Relaxed structures: SrInGe

In SrInGe, every Sr atom was replaced by Ca, Ba or La. Each began in the structure of SrInGe, and the atoms and the lattice relaxed within its symmetry.

SrInGe (C2/m), relaxed in PBEsol:
{"group": "C2/m", "cell": {"a": 11.515, "b": 4.448, "c": 7.545, "beta": 125.75}, "sites": [["Ge", "4i", 0.1646, 0.5, 0.697], ["In", "4i", 0.1664, 0.5, 0.0753], ["Sr", "4i", 0.0634, 0, 0.3217]]}

CaInGe (C2/m), relaxed in PBEsol:
{"group": "C2/m", "cell": {"a": 11.094, "b": 4.354, "c": 7.226, "beta": 125.23}, "sites": [["Ca", "4i", 0.0684, 0, 0.3249], ["Ge", "4i", 0.1517, 0.5, 0.676], ["In", "4i", 0.1653, 0.5, 0.079]]}

BaInGe (C2/m), relaxed in r2SCAN:
{"group": "C2/m", "cell": {"a": 11.855, "b": 4.527, "c": 7.995, "beta": 123.46}, "sites": [["Ba", "4i", 0.0573, 0, 0.3292], ["Ge", "4i", 0.1898, 0.5, 0.7353], ["In", "4i", 0.1592, 0.5, 0.0635]]}

BaInGe (C2/m), relaxed in PBEsol:
{"group": "C2/m", "cell": {"a": 11.653, "b": 4.534, "c": 7.848, "beta": 124.62}, "sites": [["Ba", "4i", 0.059, 0, 0.3298], ["Ge", "4i", 0.1837, 0.5, 0.7292], ["In", "4i", 0.1594, 0.5, 0.067]]}

LaInGe (C2/m), relaxed in PBEsol:
{"group": "C2/m", "cell": {"a": 11.533, "b": 4.365, "c": 7.381, "beta": 126.74}, "sites": [["Ge", "4i", 0.1455, 0.5, 0.6812], ["In", "4i", 0.1691, 0.5, 0.0928], ["La", "4i", 0.0675, 0, 0.3235]]}

CaInGe (C2/m), held on the lattice of SrInGe, relaxed in r2SCAN:
{"group": "C2/m", "cell": {"a": 11.632, "b": 4.413, "c": 7.686, "beta": 124.22}, "sites": [["Ca", "4i", 0.068, 0, 0.3326], ["Ge", "4i", 0.1686, 0.5, 0.6951], ["In", "4i", 0.1626, 0.5, 0.0691]]}

CaInGe (C2/m), held on the lattice of SrInGe, relaxed in PBEsol:
{"group": "C2/m", "cell": {"a": 11.514, "b": 4.449, "c": 7.545, "beta": 125.75}, "sites": [["Ca", "4i", 0.0695, 0, 0.3271], ["Ge", "4i", 0.1523, 0.5, 0.6778], ["In", "4i", 0.1678, 0.5, 0.0772]]}
